Relaxed structures: Ge2SbGaTe5

In Ge2SbGaTe5, every Sb atom was replaced by Sc or Bi. Each began in the structure of Ge2SbGaTe5, and the atoms and the lattice relaxed within its symmetry.

Ge2SbGaTe5 (P3m1), relaxed in LDA (CP2K):
{"group": "P3m1", "cell": {"a": 4.139, "c": 16.391}, "sites": [["Ga", "1a", 0, 0, 0.6769], ["Ge", "1b", "1/3", "2/3", 0.0983], ["Ge", "1c", "2/3", "1/3", 0.8891], ["Sb", "1a", 0, 0, 0.3253], ["Te", "1a", 0, 0, 0.9944], ["Te", "1b", "1/3", "2/3", 0.4322], ["Te", "1b", "1/3", "2/3", 0.79], ["Te", "1c", "2/3", "1/3", 0.1998], ["Te", "1c", "2/3", "1/3", 0.594]]}

Ge2ScGaTe5 (P3m1), unstable to distortion according to a learned potential, relaxed in rev-vdW-DF2 (VASP):
{"group": "P3m1", "cell": {"a": 4.12, "c": 17.054}, "sites": [["Ga", "1a", 0, 0, 0.6686], ["Ge", "1b", "1/3", "2/3", 0.0993], ["Ge", "1c", "2/3", "1/3", 0.8869], ["Sc", "1a", 0, 0, 0.3222], ["Te", "1a", 0, 0, 0.0043], ["Te", "1b", "1/3", "2/3", 0.4166], ["Te", "1b", "1/3", "2/3", 0.7938], ["Te", "1c", "2/3", "1/3", 0.2173], ["Te", "1c", "2/3", "1/3", 0.591]]}

Ge2ScGaTe5 (P3m1), unstable to distortion according to a learned potential, relaxed in LDA (CP2K):
{"group": "P3m1", "cell": {"a": 4.049, "c": 16.779}, "sites": [["Ga", "1a", 0, 0, 0.6701], ["Ge", "1b", "1/3", "2/3", 0.0991], ["Ge", "1c", "2/3", "1/3", 0.8875], ["Sc", "1a", 0, 0, 0.3216], ["Te", "1a", 0, 0, 0.0037], ["Te", "1b", "1/3", "2/3", 0.4161], ["Te", "1b", "1/3", "2/3", 0.794], ["Te", "1c", "2/3", "1/3", 0.2159], ["Te", "1c", "2/3", "1/3", 0.592]]}

Ge2BiGaTe5 (P3m1), unstable to distortion according to a learned potential, relaxed in rev-vdW-DF2 (VASP):
{"group": "P3m1", "cell": {"a": 4.229, "c": 16.835}, "sites": [["Bi", "1a", 0, 0, 0.325], ["Ga", "1a", 0, 0, 0.6787], ["Ge", "1b", "1/3", "2/3", 0.0952], ["Ge", "1c", "2/3", "1/3", 0.8893], ["Te", "1a", 0, 0, 0.9928], ["Te", "1b", "1/3", "2/3", 0.4339], ["Te", "1b", "1/3", "2/3", 0.7914], ["Te", "1c", "2/3", "1/3", 0.1955], ["Te", "1c", "2/3", "1/3", 0.5982]]}

Ge2BiGaTe5 (P3m1), unstable to distortion according to a learned potential, relaxed in LDA (CP2K):
{"group": "P3m1", "cell": {"a": 4.166, "c": 16.474}, "sites": [["Bi", "1a", 0, 0, 0.3264], ["Ga", "1a", 0, 0, 0.6788], ["Ge", "1b", "1/3", "2/3", 0.0954], ["Ge", "1c", "2/3", "1/3", 0.8887], ["Te", "1a", 0, 0, 0.992], ["Te", "1b", "1/3", "2/3", 0.4365], ["Te", "1b", "1/3", "2/3", 0.7903], ["Te", "1c", "2/3", "1/3", 0.1946], ["Te", "1c", "2/3", "1/3", 0.5971]]}
